Relaxed structures: Sn4SSe2Te

In Sn4SSe2Te, a fraction x of the Sn atoms was replaced by Pb. Every composition used one cell of 16 atoms with 8 of these sites, and the atoms and the lattice relaxed.

Sn3PbSSe2Te (I4/mmm), unstable to distortion according to a learned potential, relaxed in PBEsol:
{"group": "I4/mmm", "cell": {"a": 6.051, "c": 24.057}, "sites": [["Pb", "4e", 0, 0, 0.3678], ["S", "4e", 0, 0, 0.247], ["Se", "8g", 0, 0.5, 0.1261], ["Sn", "4c", 0, 0.5, 0], ["Sn", "4d", 0, 0.5, 0.25], ["Sn", "4e", 0, 0, 0.1307], ["Te", "2a", 0, 0, 0], ["Te", "2b", 0, 0, 0.5]]}

Sn3Pb5S2Se4Te2 (I4/mmm), unstable to distortion according to a learned potential, relaxed in PBEsol:
{"group": "I4/mmm", "cell": {"a": 6.115, "c": 24.302}, "sites": [["Pb", "2a", 0, 0, 0], ["Pb", "8g", 0, 0.5, 0.1315], ["S", "4d", 0, 0.5, 0.25], ["Se", "4e", 0, 0, 0.129], ["Se", "4e", 0, 0, 0.3746], ["Sn", "2b", 0, 0, 0.5], ["Sn", "4e", 0, 0, 0.2506], ["Te", "4c", 0, 0.5, 0]]}

SnPb7S2Se4Te2 (I4/mmm), unstable to distortion according to a learned potential, relaxed in PBEsol:
{"group": "I4/mmm", "cell": {"a": 6.153, "c": 24.441}, "sites": [["Pb", "2a", 0, 0, 0], ["Pb", "4e", 0, 0, 0.2514], ["Pb", "8g", 0, 0.5, 0.1186], ["S", "4c", 0, 0.5, 0], ["Se", "4e", 0, 0, 0.1242], ["Se", "4e", 0, 0, 0.3788], ["Sn", "2b", 0, 0, 0.5], ["Te", "4d", 0, 0.5, 0.25]]}
